Hexagonal Ni2Cu2InSn from first principles

This crystal was modelled from Ni2Cu2InBi (P-6m2; itself made from Ni2In by substitution) by replacing Bi by Sn.

Our DFT code relaxed the cell in r2SCAN, with our DFT code's soft PAW datasets, plane waves to 500 eV, Gaussian smearing of 0.1 eV. A copy was also relaxed with the hybrid HSE06 (our DFT code) and PBEsol (our DFT code).

Computing times, on virtual CPUs of a shared AMD EPYC server
Method | k-points | One run
r2SCAN (our DFT code) | 10×10×7 | 67 s on 1 CPU
r2SCAN (GPAW) | 10×10×7 | not given
PBEsol (our DFT code) | 10×10×7 | 41 s on 1 CPU
rSCAN (GPAW) | 10×10×7 | not given
HSE06 (our DFT code) | 8×8×6 | 88 s on 4 CPUs
RPA@r2SCAN (VASP) | n/a | not given
One run is the wall time to compute the 6-atom cell from scratch, at fixed geometry with those k-points, plus any analysis of its bands, orbitals and charges, which differs between methods. The RPA's time for a cell covers about twenty starts of its program, on the primitive cell and several k-meshes, which count as one run.

The properties listed below are for a state with no moment on Ni. HSE06 tends to make a metal's bands too wide and its moments too large, so a GGA is often nearer to measurement. The density of states is a broadened average over interpolated bands, and can be 20% or more from the value at the Fermi level itself.

The crystal is hexagonal (P-6m2). Its primitive cell in extended XYZ format, in Å:
6
Lattice="4.3342 0 0 -2.1671 3.7535 0 0 0 5.2411" pbc="T T T"
Ni 2.167 1.251 2.621
Ni 0 2.502 0
Cu 0 0 1.318
Cu 0 0 3.923
In 0 2.502 2.621
Sn 2.167 1.251 0

At 0 K, PBEsol finds no imaginary vibration at the zone centre, though the machine-learned potential PET-OMat-S finds it unstable, with imaginary vibration in a supercell of 48 atoms (down to 28i cm⁻¹). The RPA's numerical error is about 5 meV per atom in a crystal with a clear gap and 15 in one without, or at times three times that, so it doesn't resolve smaller differences. Its formation energies count from magnetic elements whose own energies can be 0.1 to 0.2 eV per atom off. In RPA@r2SCAN (VASP), at the r2SCAN geometry, this crystal's formation energy from the elements is −0.109 eV/atom.

Property | Method and value
Formation energy (eV/atom) | r2SCAN gives −0.031, HSE06 gives −0.139, PBEsol gives −0.075
Volume per atom (Å³) | r2SCAN gives 14.21, HSE06 gives 14.35, PBEsol gives 14.02
Bulk modulus (GPa) | PBEsol gives 143
Density of states at E_F (states/eV per atom) | r2SCAN gives 0.33, HSE06 gives 0.26, PBEsol gives 0.34
Shear modulus (GPa) | PBEsol gives 24
Highest phonon at Γ (cm⁻¹) | PBEsol gives 234

It has no band gap in r2SCAN. It has none in HSE06 either.